Relaxed structures: InAl2As3

In InAl2As3, every As atom was replaced by P or Sb. Each began in the structure of InAl2As3, and the atoms and the lattice relaxed within its symmetry.

InAl2P3 (P3m1), held on the lattice of InAl2As3, relaxed in PBE (GPAW):
{"group": "P3m1", "cell": {"a": 4.155, "c": 10.195}, "sites": [["Al", "1a", 0, 0, 0.0056], ["Al", "1c", "2/3", "1/3", 0.3262], ["In", "1b", "1/3", "2/3", 0.667], ["P", "1a", 0, 0, 0.7645], ["P", "1b", "1/3", "2/3", 0.4034], ["P", "1c", "2/3", "1/3", 0.0833]]}

InAl2P3 (P3m1), held on the lattice of InAl2As3, relaxed in r2SCAN (VASP):
{"group": "P3m1", "cell": {"a": 4.112, "c": 10.096}, "sites": [["Al", "1a", 0, 0, 0.0056], ["Al", "1c", "2/3", "1/3", 0.3262], ["In", "1b", "1/3", "2/3", 0.6668], ["P", "1a", 0, 0, 0.7647], ["P", "1b", "1/3", "2/3", 0.4034], ["P", "1c", "2/3", "1/3", 0.0833]]}
